Relaxed structures: Zr3AlC2

In Zr3AlC2, one Zr atom in 18 (6-fold site) was replaced by Ca or Cd. All runs used one cell of 36 atoms, in which the atoms and the lattice relaxed.

Ca substituting for Zr (6-fold site) in Zr3AlC2 (P63/mmc), 1 in 18, relaxed in r2SCAN:
{"group": "P-31m", "cell": {"a": 5.8, "c": 20.054}, "sites": [["Al", "2e", 0, 0, 0.2525], ["Al", "4h", "1/3", "2/3", 0.2513], ["C", "6k", 0, 0.3333, 0.4296], ["C", "6k", 0, 0.347, 0.0747], ["Ca", "1a", 0, 0, 0], ["Zr", "1b", 0, 0, 0.5], ["Zr", "2c", "1/3", "2/3", 0], ["Zr", "2d", "1/3", "2/3", 0.5], ["Zr", "6k", 0, 0.3286, 0.8687], ["Zr", "6k", 0, 0.3335, 0.6294]]}

Ca substituting for Zr (6-fold site) in Zr3AlC2 (P63/mmc), 1 in 18, relaxed in PBEsol:
{"group": "P-31m", "cell": {"a": 5.75, "c": 19.912}, "sites": [["Al", "2e", 0, 0, 0.2525], ["Al", "4h", "1/3", "2/3", 0.2512], ["C", "6k", 0, 0.3333, 0.4298], ["C", "6k", 0, 0.3461, 0.0745], ["Ca", "1a", 0, 0, 0], ["Zr", "1b", 0, 0, 0.5], ["Zr", "2c", "1/3", "2/3", 0], ["Zr", "2d", "1/3", "2/3", 0.5], ["Zr", "6k", 0, 0.3285, 0.869], ["Zr", "6k", 0, 0.3335, 0.6291]]}

Ca substituting for Zr (6-fold site) in Zr3AlC2 (P63/mmc), 1 in 18, relaxed in r2SCAN+SOC:
{"group": "P-31m", "cell": {"a": 5.8, "c": 20.052}, "sites": [["Al", "2e", 0, 0, 0.2525], ["Al", "4h", "1/3", "2/3", 0.2513], ["C", "6k", 0, 0.3333, 0.4296], ["C", "6k", 0, 0.347, 0.0747], ["Ca", "1a", 0, 0, 0], ["Zr", "1b", 0, 0, 0.5], ["Zr", "2c", "1/3", "2/3", 0], ["Zr", "2d", "1/3", "2/3", 0.5], ["Zr", "6k", 0, 0.3286, 0.8687], ["Zr", "6k", 0, 0.3335, 0.6294]]}

Ca substituting for Zr (6-fold site) in Zr3AlC2 (P63/mmc), 1 in 18, relaxed in HSE06:
{"group": "P-31m", "cell": {"a": 5.778, "c": 20.01}, "sites": [["Al", "2e", 0, 0, 0.2526], ["Al", "4h", "1/3", "2/3", 0.2514], ["C", "6k", 0, 0.3333, 0.4297], ["C", "6k", 0, 0.3468, 0.0746], ["Ca", "1a", 0, 0, 0], ["Zr", "1b", 0, 0, 0.5], ["Zr", "2c", "1/3", "2/3", 0], ["Zr", "2d", "1/3", "2/3", 0.5], ["Zr", "6k", 0, 0.3286, 0.8691], ["Zr", "6k", 0, 0.3335, 0.6288]]}

Ca substituting for Zr (6-fold site) in Zr3AlC2 (P63/mmc), 1 in 18, relaxed in HSE12s:
{"group": "P-31m", "cell": {"a": 5.775, "c": 20.011}, "sites": [["Al", "2e", 0, 0, 0.2526], ["Al", "4h", "1/3", "2/3", 0.2514], ["C", "6k", 0, 0.3333, 0.4298], ["C", "6k", 0, 0.3469, 0.0746], ["Ca", "1a", 0, 0, 0], ["Zr", "1b", 0, 0, 0.5], ["Zr", "2c", "1/3", "2/3", 0], ["Zr", "2d", "1/3", "2/3", 0.5], ["Zr", "6k", 0, 0.3287, 0.8692], ["Zr", "6k", 0, 0.3335, 0.6287]]}

Cd substituting for Zr (6-fold site) in Zr3AlC2 (P63/mmc), 1 in 18, relaxed in r2SCAN:
{"group": "P-31m", "cell": {"a": 5.794, "c": 19.96}, "sites": [["Al", "2e", 0, 0, 0.2519], ["Al", "4h", "1/3", "2/3", 0.2502], ["C", "6k", 0, 0.3333, 0.4293], ["C", "6k", 0, 0.3513, 0.0745], ["Cd", "1a", 0, 0, 0], ["Zr", "1b", 0, 0, 0.5], ["Zr", "2c", "1/3", "2/3", 0], ["Zr", "2d", "1/3", "2/3", 0.5], ["Zr", "6k", 0, 0.3255, 0.8699], ["Zr", "6k", 0, 0.3336, 0.6301]]}

Cd substituting for Zr (6-fold site) in Zr3AlC2 (P63/mmc), 1 in 18, relaxed in PBEsol:
{"group": "P-31m", "cell": {"a": 5.745, "c": 19.812}, "sites": [["Al", "2e", 0, 0, 0.2517], ["Al", "4h", "1/3", "2/3", 0.2501], ["C", "6k", 0, 0.3333, 0.4294], ["C", "6k", 0, 0.3504, 0.0743], ["Cd", "1a", 0, 0, 0], ["Zr", "1b", 0, 0, 0.5], ["Zr", "2c", "1/3", "2/3", 0], ["Zr", "2d", "1/3", "2/3", 0.5], ["Zr", "6k", 0, 0.3251, 0.8703], ["Zr", "6k", 0, 0.3336, 0.6299]]}

Cd substituting for Zr (6-fold site) in Zr3AlC2 (P63/mmc), 1 in 18, relaxed in r2SCAN+SOC:
{"group": "P-31m", "cell": {"a": 5.793, "c": 19.959}, "sites": [["Al", "2e", 0, 0, 0.2519], ["Al", "4h", "1/3", "2/3", 0.2502], ["C", "6k", 0, 0.3333, 0.4293], ["C", "6k", 0, 0.3513, 0.0745], ["Cd", "1a", 0, 0, 0], ["Zr", "1b", 0, 0, 0.5], ["Zr", "2c", "1/3", "2/3", 0], ["Zr", "2d", "1/3", "2/3", 0.5], ["Zr", "6k", 0, 0.3255, 0.8699], ["Zr", "6k", 0, 0.3336, 0.6301]]}

Cd substituting for Zr (6-fold site) in Zr3AlC2 (P63/mmc), 1 in 18, relaxed in HSE06:
{"group": "P-31m", "cell": {"a": 5.772, "c": 19.92}, "sites": [["Al", "2e", 0, 0, 0.252], ["Al", "4h", "1/3", "2/3", 0.2503], ["C", "6k", 0, 0.3333, 0.4294], ["C", "6k", 0, 0.351, 0.0745], ["Cd", "1a", 0, 0, 0], ["Zr", "1b", 0, 0, 0.5], ["Zr", "2c", "1/3", "2/3", 0], ["Zr", "2d", "1/3", "2/3", 0.5], ["Zr", "6k", 0, 0.3254, 0.8703], ["Zr", "6k", 0, 0.3336, 0.6295]]}

Cd substituting for Zr (6-fold site) in Zr3AlC2 (P63/mmc), 1 in 18, relaxed in HSE12s:
{"group": "P-31m", "cell": {"a": 5.769, "c": 19.924}, "sites": [["Al", "2e", 0, 0, 0.252], ["Al", "4h", "1/3", "2/3", 0.2503], ["C", "6k", 0, 0.3333, 0.4295], ["C", "6k", 0, 0.3509, 0.0744], ["Cd", "1a", 0, 0, 0], ["Zr", "1b", 0, 0, 0.5], ["Zr", "2c", "1/3", "2/3", 0], ["Zr", "2d", "1/3", "2/3", 0.5], ["Zr", "6k", 0, 0.3255, 0.8704], ["Zr", "6k", 0, 0.3336, 0.6294]]}
